Relaxed structures from a DFT study of Zn on Cd's site in CdS (F-43m)

They can include metastable forms and reference structures, such as a clean host or a free molecule. Learned potentials proposed many of the starting structures, and made any amorphous part.

A periodic cell (Cd26S27Zn), relaxed in r2SCAN:
54
Lattice="-8.8163 0 8.8163 0 8.8163 8.8163 -8.8163 8.8163 0" pbc="T T T"
Cd -5.877 2.94 2.941
Cd -8.814 5.904 2.909
Cd -11.722 8.815 2.911
S -4.406 4.404 4.41
S -7.346 7.346 4.406
S -10.28 10.281 4.41
Cd -2.937 2.944 5.879
Cd -5.876 5.883 5.876
Cd -8.816 8.817 5.88
S -7.351 4.405 7.345
S -10.287 7.34 7.346
S -4.404 7.346 7.35
S -13.223 10.279 7.348
S -7.343 10.281 7.346
S -10.282 13.223 7.352
Cd -11.736 2.923 8.815
Cd -5.906 2.918 8.813
Cd -14.72 5.913 8.81
Cd -8.816 5.883 8.816
Zn -17.626 8.818 8.818
Cd -11.752 8.819 8.817
Cd -5.878 8.82 8.816
Cd -8.814 11.757 8.815
Cd -11.725 14.729 8.826
S -16.258 10.197 10.191
S -10.19 16.25 10.199
S -10.285 4.407 10.286
S -13.226 7.348 10.287
S -7.346 7.342 10.288
S -10.285 10.283 10.287
S -4.405 10.278 10.288
S -13.225 13.219 10.271
S -7.343 13.22 10.283
Cd -8.811 2.922 11.731
Cd -14.725 8.832 11.725
Cd -11.756 5.884 11.757
Cd -8.817 8.82 11.753
Cd -11.759 11.761 11.756
Cd -14.69 14.694 11.755
S -10.286 7.35 13.229
S -13.226 10.27 13.226
S -7.352 10.282 13.228
S -16.174 13.225 13.227
S -10.271 13.218 13.223
S -13.223 16.17 13.222
Cd -8.814 5.913 14.723
Cd -11.729 8.834 14.724
Cd -5.903 8.816 14.715
Cd -8.831 11.731 14.724
Cd -14.693 11.763 14.691
Cd -11.757 14.694 14.687
S -13.224 13.224 16.175
S -10.192 10.191 16.267
S -16.249 16.252 16.251

A periodic cell (Cd26S27Zn, charge +2), relaxed in r2SCAN:
54
Lattice="-8.8163 0 8.8163 0 8.8163 8.8163 -8.8163 8.8163 0" pbc="T T T"
Cd -2.923 3.027 0.158
Cd -0.151 3.029 2.919
Cd -5.849 2.907 2.967
Cd -5.678 8.553 3.138
S -4.411 4.442 4.406
S -7.423 7.352 4.383
S -10.299 10.273 4.362
Cd -3.167 8.55 5.649
Cd -2.973 2.911 5.843
Cd -8.659 3.027 5.896
Cd -11.753 5.874 5.879
Cd -5.858 5.95 5.852
Cd -8.849 8.872 5.884
Cd -5.914 11.763 5.912
Cd -8.813 14.591 5.869
S -7.34 4.587 7.34
S -10.322 7.386 7.311
S -13.27 10.272 7.333
S -7.349 10.271 7.346
S -10.305 13.16 7.328
S -4.385 7.353 7.416
S -9.551 1.646 8.085
Cd -5.895 3.028 8.665
Cd -8.819 6.043 8.813
Cd -11.748 8.872 8.783
Cd -5.891 8.868 8.842
Cd -8.82 11.74 8.813
Cd -11.762 14.591 8.821
Cd -5.876 14.588 8.804
Zn -8.836 17.09 8.797
S -8.047 1.658 9.583
S -13.251 7.353 10.208
S -10.25 16.088 10.248
S -10.294 4.588 10.292
S -7.313 7.384 10.32
S -10.287 10.27 10.284
S -4.365 10.267 10.296
S -13.28 13.151 10.289
S -7.331 13.157 10.301
Cd -8.792 8.868 11.741
Cd -11.72 11.762 11.718
Cd -11.742 17.586 11.74
Cd -11.783 5.95 11.772
Cd -5.881 5.877 11.751
Cd -8.827 14.588 11.757
S -10.219 7.352 13.246
S -13.235 10.306 13.213
S -16.16 13.152 13.168
S -13.224 16.129 13.225
S -7.338 10.268 13.267
S -10.287 13.146 13.284
Cd -14.709 17.586 14.706
S -13.164 13.146 16.161
S -16.201 16.087 16.198

A periodic cell (Cd63S64Zn), relaxed in r2SCAN:
128
Lattice="-11.755 0 11.755 0 11.755 11.755 -11.755 11.755 0" pbc="T T T"
Cd -5.874 2.937 2.937
Cd -8.818 5.883 2.936
Cd -14.648 11.753 2.896
S -4.407 4.406 4.408
S -7.347 7.346 4.408
S -10.288 10.29 4.401
S -13.219 13.221 4.403
Cd -8.822 2.938 5.883
Cd -2.935 2.939 5.874
Cd -5.877 5.88 5.878
Cd -14.691 8.822 5.87
Cd -8.819 8.824 5.872
Cd -11.754 11.757 5.877
S -7.348 4.406 7.348
S -10.287 7.345 7.344
S -4.407 7.348 7.348
S -13.224 10.284 7.347
S -7.345 10.287 7.346
S -16.164 13.222 7.345
S -10.285 13.224 7.347
S -13.223 16.165 7.346
Cd -5.881 2.938 8.819
Cd -14.694 5.876 8.817
Cd -8.821 5.877 8.818
Cd -2.936 5.886 8.82
Cd -17.639 8.822 8.817
Cd -11.755 8.818 8.815
Cd -5.873 8.824 8.82
Cd -14.694 11.758 8.815
Cd -8.816 11.758 8.816
Cd -11.756 14.697 8.815
S -10.292 4.404 10.287
S -13.226 7.346 10.285
S -7.346 7.345 10.286
S -16.163 10.285 10.286
S -10.286 10.284 10.286
S -4.402 10.289 10.291
S -19.108 13.219 10.287
S -13.225 13.224 10.285
S -7.346 13.224 10.286
S -16.165 16.165 10.287
S -10.285 16.162 10.285
S -13.22 19.108 10.291
Cd -20.613 8.863 11.748
Zn -11.755 0.007 11.756
Cd -14.656 2.902 11.753
Cd -8.859 2.901 11.754
Cd -11.757 5.881 11.754
Cd -14.695 8.819 11.755
Cd -8.816 8.818 11.754
Cd -17.634 11.758 11.754
Cd -11.756 11.758 11.755
Cd -5.877 11.757 11.755
Cd -14.695 14.697 11.754
Cd -8.816 14.697 11.755
Cd -17.633 17.636 11.765
Cd -11.755 17.635 11.754
Cd -14.652 20.617 11.762
S -22.144 13.123 13.12
S -13.118 22.141 13.122
S -13.222 4.405 13.222
S -16.167 7.346 13.225
S -10.287 7.346 13.224
S -19.109 10.291 13.221
S -13.225 10.285 13.225
S -7.348 10.284 13.225
S -16.164 13.224 13.224
S -10.286 13.223 13.225
S -4.403 13.219 13.222
S -19.127 16.14 13.21
S -13.224 16.162 13.224
S -7.344 16.163 13.224
S -16.141 19.124 13.213
S -10.286 19.105 13.219
Cd -11.751 2.903 14.652
Cd -14.692 5.88 14.692
Cd -8.819 5.875 14.69
Cd -17.639 8.825 14.691
Cd -11.757 8.819 14.694
Cd -5.872 8.822 14.691
Cd -20.615 11.767 14.65
Cd -14.696 11.758 14.694
Cd -8.816 11.758 14.694
Cd -17.641 14.696 14.689
Cd -11.755 14.697 14.694
Cd -14.692 17.642 14.691
Cd -11.757 20.612 14.652
S -19.126 13.214 16.14
S -22.053 16.142 16.14
S -13.212 19.122 16.14
S -16.139 22.052 16.139
S -13.225 7.347 16.167
S -16.166 10.288 16.166
S -10.287 10.286 16.164
S -13.226 13.225 16.163
S -7.347 13.222 16.166
S -16.164 16.162 16.16
S -10.287 16.164 16.166
S -19.104 19.103 16.161
Cd -14.692 8.826 17.639
Cd -8.82 8.822 17.637
Cd -17.634 11.77 17.632
Cd -11.757 11.759 17.633
Cd -20.575 14.696 17.626
Cd -14.695 14.696 17.637
Cd -23.501 17.638 17.633
Cd -17.634 17.637 17.631
Cd -11.767 17.634 17.633
Cd -17.631 23.503 17.63
S -13.222 10.292 19.11
S -16.142 13.214 19.126
S -10.292 13.221 19.108
S -13.215 16.139 19.125
S -19.104 16.164 19.103
S -22.054 19.126 19.125
S -16.162 19.104 19.101
S -19.124 22.052 19.122
Cd -11.753 8.863 20.614
Cd -14.655 11.767 20.615
Cd -8.858 11.754 20.609
Cd -17.629 14.697 20.573
Cd -11.765 14.654 20.614
Cd -20.575 17.643 20.573
S -13.124 13.122 22.146
S -16.141 16.14 22.053
S -19.124 19.125 22.051
S -22.144 22.146 22.144
Cd -17.634 17.637 23.5

A periodic cell (Cd26S27Zn), relaxed in HSE06:
54
Lattice="-8.8163 0 8.8163 0 8.8163 8.8163 -8.8163 8.8163 0" pbc="T T T"
Cd -5.877 2.94 2.941
Cd -8.814 5.904 2.909
Cd -11.722 8.815 2.911
S -4.406 4.404 4.41
S -7.346 7.346 4.406
S -10.28 10.281 4.41
Cd -2.937 2.944 5.879
Cd -5.876 5.883 5.876
Cd -8.816 8.817 5.88
S -7.351 4.405 7.345
S -10.287 7.34 7.346
S -4.404 7.346 7.35
S -13.223 10.279 7.348
S -7.343 10.281 7.346
S -10.282 13.223 7.352
Cd -11.736 2.923 8.815
Cd -5.906 2.918 8.813
Cd -14.72 5.913 8.81
Cd -8.816 5.883 8.816
Zn -17.626 8.818 8.818
Cd -11.752 8.819 8.817
Cd -5.878 8.82 8.816
Cd -8.814 11.757 8.815
Cd -11.725 14.729 8.826
S -16.258 10.197 10.191
S -10.19 16.25 10.199
S -10.285 4.407 10.286
S -13.226 7.348 10.287
S -7.346 7.342 10.288
S -10.285 10.283 10.287
S -4.405 10.278 10.288
S -13.225 13.219 10.271
S -7.343 13.22 10.283
Cd -8.811 2.922 11.731
Cd -14.725 8.832 11.725
Cd -11.756 5.884 11.757
Cd -8.817 8.82 11.753
Cd -11.759 11.761 11.756
Cd -14.69 14.694 11.755
S -10.286 7.35 13.229
S -13.226 10.27 13.226
S -7.352 10.282 13.228
S -16.174 13.225 13.227
S -10.271 13.218 13.223
S -13.223 16.17 13.222
Cd -8.814 5.913 14.723
Cd -11.729 8.834 14.724
Cd -5.903 8.816 14.715
Cd -8.831 11.731 14.724
Cd -14.693 11.763 14.691
Cd -11.757 14.694 14.687
S -13.224 13.224 16.175
S -10.192 10.191 16.267
S -16.249 16.252 16.251

A periodic cell (Cd26S27Zn, charge +2), relaxed in HSE06:
54
Lattice="-8.8163 0 8.8163 0 8.8163 8.8163 -8.8163 8.8163 0" pbc="T T T"
Cd -2.93 3.034 0.171
Cd -0.165 3.037 2.928
Cd -5.847 2.919 2.97
Cd -5.669 8.534 3.148
S -4.412 4.449 4.405
S -7.411 7.348 4.391
S -10.306 10.281 4.367
Cd -3.177 8.531 5.64
Cd -2.976 2.924 5.84
Cd -8.646 3.034 5.888
Cd -11.75 5.874 5.882
Cd -5.859 5.942 5.853
Cd -8.848 8.872 5.878
Cd -5.915 11.758 5.911
Cd -8.826 14.588 5.861
S -7.339 4.582 7.34
S -10.317 7.391 7.314
S -13.266 10.281 7.325
S -7.35 10.268 7.347
S -10.303 13.157 7.329
S -4.394 7.35 7.405
S -9.549 1.668 8.085
Cd -5.887 3.036 8.651
Cd -8.819 6.039 8.814
Cd -11.754 8.872 8.783
Cd -5.886 8.87 8.842
Cd -8.819 11.739 8.813
Cd -11.77 14.589 8.808
Cd -5.869 14.586 8.817
Zn -8.831 17.09 8.802
S -8.052 1.683 9.579
S -13.243 7.349 10.22
S -10.293 4.582 10.293
S -7.317 7.389 10.316
S -10.286 10.268 10.282
S -4.37 10.275 10.304
S -13.277 13.152 10.283
S -7.332 13.155 10.3
S -10.257 16.067 10.255
Cd -5.884 5.876 11.748
Cd -8.791 8.87 11.747
Cd -11.721 11.758 11.718
Cd -11.742 17.591 11.741
Cd -11.782 5.942 11.772
Cd -8.813 14.585 11.765
S -10.229 7.349 13.238
S -13.236 10.292 13.213
S -16.166 13.153 13.171
S -13.224 16.13 13.225
S -7.33 10.275 13.263
S -10.282 13.147 13.281
Cd -14.709 17.591 14.705
S -13.168 13.146 16.166
S -16.195 16.067 16.191

A periodic cell (Cd26S27Zn, charge +2), relaxed in DD-RSH-CAM:
54
Lattice="-8.8163 0 8.8163 0 8.8163 8.8163 -8.8163 8.8163 0" pbc="T T T"
Cd -2.929 3.032 0.17
Cd -0.164 3.035 2.927
Cd -5.847 2.919 2.97
Cd -5.683 8.551 3.134
S -4.412 4.452 4.405
S -7.41 7.35 4.389
S -10.306 10.281 4.366
Cd -3.164 8.548 5.653
Cd -2.976 2.924 5.84
Cd -8.647 3.032 5.889
Cd -11.75 5.873 5.882
Cd -5.861 5.94 5.856
Cd -8.848 8.871 5.877
Cd -5.913 11.756 5.909
Cd -8.825 14.586 5.857
S -7.341 4.581 7.342
S -10.318 7.392 7.314
S -13.266 10.281 7.325
S -7.35 10.269 7.346
S -10.303 13.159 7.329
S -4.392 7.352 7.404
S -9.545 1.677 8.089
Cd -5.888 3.035 8.652
Cd -8.819 6.04 8.814
Cd -11.755 8.871 8.784
Cd -5.885 8.869 8.842
Cd -8.819 11.738 8.813
Cd -11.775 14.586 8.809
Cd -5.864 14.583 8.816
Zn -8.83 17.087 8.803
S -8.056 1.691 9.575
S -13.245 7.351 10.221
S -10.291 4.581 10.29
S -7.316 7.39 10.316
S -10.286 10.269 10.282
S -4.369 10.276 10.303
S -13.28 13.15 10.285
S -7.332 13.157 10.3
S -10.265 16.059 10.263
Cd -5.884 5.876 11.748
Cd -8.791 8.868 11.748
Cd -11.722 11.755 11.72
Cd -11.744 17.59 11.742
Cd -11.779 5.94 11.769
Cd -8.814 14.583 11.77
S -10.23 7.351 13.239
S -13.237 10.29 13.212
S -16.164 13.15 13.168
S -13.224 16.129 13.225
S -7.33 10.276 13.264
S -10.284 13.144 13.283
Cd -14.707 17.59 14.704
S -13.166 13.143 16.164
S -16.187 16.059 16.183

A periodic cell (Cd26S27Zn), relaxed in DD-RSH-CAM:
54
Lattice="-8.8163 0 8.8163 0 8.8163 8.8163 -8.8163 8.8163 0" pbc="T T T"
Zn -8.815 8.817 0.003
Cd -5.877 2.942 2.941
Cd -8.818 5.901 2.916
Cd -11.728 8.818 2.916
S -4.406 4.404 4.41
S -7.346 7.346 4.405
S -10.281 10.282 4.41
Cd -5.898 0.001 5.896
Cd -2.937 2.944 5.879
Cd -5.876 5.883 5.877
Cd -8.815 8.819 5.879
S -7.348 4.405 7.347
S -10.287 7.342 7.345
S -13.224 10.28 7.348
S -7.344 10.283 7.346
S -10.281 13.223 7.349
S -4.404 7.345 7.35
Cd -11.734 2.922 8.814
Cd -5.901 2.921 8.817
Cd -14.716 5.908 8.809
Cd -8.817 5.883 8.816
Cd -11.754 8.82 8.816
Cd -5.879 8.82 8.816
Cd -8.815 11.757 8.816
Cd -11.73 14.722 8.822
S -16.246 10.204 10.201
S -10.204 16.238 10.21
S -10.285 4.406 10.287
S -13.227 7.348 10.286
S -7.345 7.342 10.288
S -10.286 10.283 10.287
S -4.406 10.28 10.286
S -13.224 13.221 10.275
S -7.344 13.222 10.284
Cd -8.811 2.922 11.732
Cd -14.719 8.833 11.73
Cd -11.756 5.886 11.757
Cd -8.817 8.82 11.754
Cd -11.759 11.762 11.755
Cd -14.691 14.694 11.757
S -10.285 7.348 13.23
S -13.223 10.274 13.226
S -7.35 10.281 13.228
S -16.174 13.223 13.226
S -10.276 13.219 13.224
S -13.222 16.169 13.222
Cd -8.812 5.909 14.718
Cd -11.732 8.832 14.721
Cd -8.826 11.735 14.719
Cd -14.693 11.764 14.691
Cd -11.758 14.695 14.689
S -13.222 13.22 16.174
S -16.24 16.244 16.243
S -10.202 10.201 16.251
